Computed properties of SrSnF4 (P4/nmm)

This crystal was modelled from PbSnF4 (P4/nmm) by replacing Pb by Sr.

rev-vdW-DF2: plane-wave DFT (VASP), gave the structure
HSE06@PBE: hybrid DFT (GPAW), at the rev-vdW-DF2 geometry
r2SCAN: meta-GGA DFT (GPAW), at the rev-vdW-DF2 geometry
LDA: plane-wave DFT (GPAW), at the rev-vdW-DF2 geometry

Computing times, on virtual CPUs of a shared server
Method | k-points | One run
rev-vdW-DF2 (VASP) | 6×6×3 | not given
LDA (GPAW) | 6×6×3 | 2.6 min on 2 CPUs
r2SCAN (GPAW) | 6×6×3 | 11 min on 6 CPUs
HSE06@PBE (GPAW) | 4×4×2 | 4.1 min on 4 CPUs
One run is the wall time to compute the 12-atom cell from scratch, at fixed geometry with those k-points, plus any analysis of its bands, orbitals and charges, which differs between methods.

A machine-learned potential finds that this structure, once disturbed, distorts and gains at least 43 meV per atom.

Property | Method and value
Band gap (eV) | rev-vdW-DF2 gives 3.51, HSE06@PBE gives 4.39, r2SCAN gives 3.83, LDA gives 3.39
Formation energy (eV/atom) | rev-vdW-DF2 gives −3.207
Volume per atom (Å³) | rev-vdW-DF2 gives 15.92
Harmonic-mean electron mass (m_e) | LDA gives 0.672
Harmonic-mean hole mass (m_e) | LDA gives 2.17

In rev-vdW-DF2 the gap is indirect; the valence edge is mainly Sn s and F p; the conduction edge is mainly Sn p and F p. Local-orbital LDA in the program SIESTA disagrees on the harmonic-mean hole mass, giving 2.89 m_e.

Tetragonal, P4/nmm (No. 129, origin choice 1), with a = 4.314 Å, c = 10.268 Å
F 2c (0, 1/2, 0.3326), 2b (0, 0, 1/2), 4f (0, 0, 0.1966)
Sn 2c (0, 1/2, 0.1290)
Sr 2c (1/2, 0, 0.3801)

Sn has 5 F at 2.09 to 2.27 Å.